Relaxed structures: HgP2

Hydrostatic pressure was applied to HgP2. The atoms and the lattice relaxed at each pressure.

HgP2 (P63/mmc), relaxed in rVV10 (our DFT code):
{"group": "P6_3/mmc", "cell": {"a": 3.328, "c": 14.89}, "sites": [["Hg", "2b", 0, 0, 0.25], ["P", "4f", "1/3", "2/3", 0.0416]]}

HgP2 (P63/mmc), relaxed in LDA (VASP) (doubtful: it relaxed to a cell whose proportions differ from the given one's by over 8%):
{"group": "P6_3/mmc", "cell": {"a": 3.236, "c": 13.295}, "sites": [["Hg", "2b", 0, 0, 0.25], ["P", "4f", "1/3", "2/3", 0.0465]]}

HgP2 (P63/mmc), relaxed in HSE06+D3(BJ) (our DFT code):
{"group": "P6_3/mmc", "cell": {"a": 3.21, "c": 14.104}, "sites": [["Hg", "2b", 0, 0, 0.25], ["P", "4f", "1/3", "2/3", 0.0435]]}

HgP2 (P63/mmc), relaxed in vdW-DF (SIESTA):
{"group": "P6_3/mmc", "cell": {"a": 3.395, "c": 14.721}, "sites": [["Hg", "2b", 0, 0, 0.25], ["P", "4f", "1/3", "2/3", 0.0425]]}

HgP2 (P63/mmc), at 2 GPa, relaxed in rVV10 (our DFT code):
{"group": "P6_3/mmc", "cell": {"a": 3.298, "c": 14.205}, "sites": [["Hg", "2b", 0, 0, 0.25], ["P", "4f", "1/3", "2/3", 0.0436]]}

HgP2 (P63/mmc), at 2 GPa, relaxed in r2SCAN+D3(BJ) (VASP):
{"group": "P6_3/mmc", "cell": {"a": 3.227, "c": 14.045}, "sites": [["Hg", "2b", 0, 0, 0.25], ["P", "4f", "1/3", "2/3", 0.0434]]}

HgP2 (P63/mmc), at 2 GPa, relaxed in HSE06+D3(BJ) (our DFT code):
{"group": "P6_3/mmc", "cell": {"a": 3.184, "c": 13.543}, "sites": [["Hg", "2b", 0, 0, 0.25], ["P", "4f", "1/3", "2/3", 0.0454]]}

HgP2 (P63/mmc), at 2 GPa, relaxed in vdW-DF (SIESTA) (doubtful: it relaxed to a cell whose proportions differ from the given one's by over 8%):
{"group": "P6_3/mmc", "cell": {"a": 3.381, "c": 13.374}, "sites": [["Hg", "2b", 0, 0, 0.25], ["P", "4f", "1/3", "2/3", 0.0465]]}

HgP2 (P63/mmc), at 4 GPa, relaxed in rVV10 (our DFT code):
{"group": "P6_3/mmc", "cell": {"a": 3.286, "c": 13.48}, "sites": [["Hg", "2b", 0, 0, 0.25], ["P", "4f", "1/3", "2/3", 0.0457]]}

HgP2 (P63/mmc), at 4 GPa, relaxed in LDA (VASP) (doubtful: it relaxed to a cell whose proportions differ from the given one's by over 8%):
{"group": "P6_3/mmc", "cell": {"a": 3.254, "c": 11.706}, "sites": [["Hg", "2b", 0, 0, 0.25], ["P", "4f", "1/3", "2/3", 0.0523]]}

HgP2 (P63/mmc), at 4 GPa, relaxed in r2SCAN+D3(BJ) (VASP):
{"group": "P6_3/mmc", "cell": {"a": 3.224, "c": 13.221}, "sites": [["Hg", "2b", 0, 0, 0.25], ["P", "4f", "1/3", "2/3", 0.0458]]}

HgP2 (P63/mmc), at 4 GPa, relaxed in HSE06+D3(BJ) (our DFT code):
{"group": "P6_3/mmc", "cell": {"a": 3.178, "c": 12.801}, "sites": [["Hg", "2b", 0, 0, 0.25], ["P", "4f", "1/3", "2/3", 0.0478]]}

HgP2 (P63/mmc), at 4 GPa, relaxed in vdW-DF (SIESTA) (doubtful: it relaxed to a cell whose proportions differ from the given one's by over 8%):
{"group": "P6_3/mmc", "cell": {"a": 3.385, "c": 12.515}, "sites": [["Hg", "2b", 0, 0, 0.25], ["P", "4f", "1/3", "2/3", 0.0493]]}

HgP2 (P63/mmc), at 8 GPa, relaxed in rVV10 (our DFT code):
{"group": "P6_3/mmc", "cell": {"a": 3.248, "c": 12.831}, "sites": [["Hg", "2b", 0, 0, 0.25], ["P", "4f", "1/3", "2/3", 0.048]]}

HgP2 (P63/mmc), at 8 GPa, relaxed in LDA (VASP) (doubtful: it relaxed to a cell whose proportions differ from the given one's by over 8%):
{"group": "P6_3/mmc", "cell": {"a": 3.218, "c": 11.457}, "sites": [["Hg", "2b", 0, 0, 0.25], ["P", "4f", "1/3", "2/3", 0.0537]]}

HgP2 (P63/mmc), at 8 GPa, relaxed in r2SCAN+D3(BJ) (VASP) (doubtful: it relaxed to a cell whose proportions differ from the given one's by over 8%):
{"group": "P6_3/mmc", "cell": {"a": 3.242, "c": 11.842}, "sites": [["Hg", "2b", 0, 0, 0.25], ["P", "4f", "1/3", "2/3", 0.0503]]}

HgP2 (P63/mmc), at 8 GPa, relaxed in HSE06+D3(BJ) (our DFT code) (doubtful: it relaxed to a cell whose proportions differ from the given one's by over 8%):
{"group": "P6_3/mmc", "cell": {"a": 3.194, "c": 11.668}, "sites": [["Hg", "2b", 0, 0, 0.25], ["P", "4f", "1/3", "2/3", 0.0519]]}

HgP2 (P63/mmc), at 8 GPa, relaxed in vdW-DF (SIESTA) (doubtful: it relaxed to a cell whose proportions differ from the given one's by over 8%):
{"group": "P6_3/mmc", "cell": {"a": 3.356, "c": 11.872}, "sites": [["Hg", "2b", 0, 0, 0.25], ["P", "4f", "1/3", "2/3", 0.0518]]}
